Computed properties of CaMg2MnSe4 (Fmmm)

The starting structure is a calculated one from the Alexandria database (agm004850856).

VASP relaxed the cell in HSE06, with PBE PAW potentials (Mg, Ca_sv, Mn_pv, Se), a 500 eV cutoff, Gaussian smearing of 0.1 eV, 25% exact exchange screened at 0.2 1/Å, and energies, forces and stresses corrected to twice the k-points along each axis by r2SCAN's change. A copy was also relaxed with r2SCAN (VASP).

Computing times, on virtual CPUs of a shared Intel Xeon server
Method | k-points | One run
HSE06 (VASP) | 2×2×2 | not given
r2SCAN (VASP) | 5×5×4 | not given
SCAN+rVV10 (VASP) | 5×5×4 | not given
MN15 (VASP) | 3×3×2 | not given
PBEsol+DMFT (w2dynamics) | 6×6×6 | 7.4 min on 8 CPUs
One run is the wall time to compute the 16-atom cell from scratch, at fixed geometry with those k-points, plus any analysis of its bands, orbitals and charges, which differs between methods. Semilocal runs correct the energies, forces and stresses of HSE06 (VASP) for a coarse k-mesh, and a single run's time leaves them out. DMFT's k-points and times are for primitive cells, which can have fewer atoms, and one run covers its bands and all the iterations of its loop.

To within 0.02 Å, the relaxed crystal has the higher symmetry I4/mmm. In a test of crystals so near a higher symmetry, about one in twenty had stopped over 1 meV per atom short of its minimum. The formation energy's elemental references include antiferromagnetic fcc Mn. The HSE06 k-mesh is coarse, which can put its gap about 0.1 eV off. Bulk CaMg2MnSe4 was computed with one antiparallel order, which can lower its symmetry. At its relaxed geometry under PBEsol, the parallel order ends about 110 meV per magnetic atom higher, and no other order was tried.

The crystal is orthorhombic (Fmmm). Its 16-atom cell in extended XYZ format, in Å:
16
Lattice="-2.814 2.814 -5.5333 2.814 -2.814 -5.5333 -5.6298 -5.6298 0" pbc="T T T"
Mg -2.815 -5.629 -2.767
Mg -5.629 -2.815 -2.767
Mg -2.814 0 -2.767
Mg 0 -2.814 -2.767
Ca 0 0 0
Ca -2.815 -2.815 -5.533
Mn 0 0 -5.533
Mn -2.815 -2.815 0
Se -2.815 -5.629 -5.533
Se -5.629 -2.815 -5.533
Se 0 0 -8.169
Se 0 0 -2.898
Se -2.814 0 -5.533
Se 0 -2.814 -5.533
Se -2.815 -2.815 -2.636
Se -2.815 -2.815 -8.431

Method | Band gap (eV) | Formation energy (eV/atom) | Volume per atom (Å³)
HSE06 | 2.21 | −1.473 | 21.92
r2SCAN | 1.74 | −1.497 | 21.89

In HSE06 the gap is indirect; the valence edge is mainly Se p and Mn d; the conduction edge is mainly Mg s. MN15 typically makes a semiconductor's gap 1.1 eV too wide. The hybrid MN15 in the program VASP disagrees on the band gap, giving 4.03 eV. PBEsol in the program VASP disagrees on the band gap, giving 0.87 eV. Dynamical mean-field theory (PBEsol+DMFT in w2dynamics; U = 6 eV and J = 0.76 eV on Mn d; a static U of 3 eV on Se p) describes the paramagnet at 600 K. Such results depend on U and J, and a gap is typically 0.6 eV off. The paramagnet is an insulator, whose gap is set by a wide band with few states. It has a gap of about 1.4 eV and unscreened d moments of up to 4.8 μB.

At 0 K, the machine-learned potential MACE-MPA-0 finds a vibration that is very soft or unstable.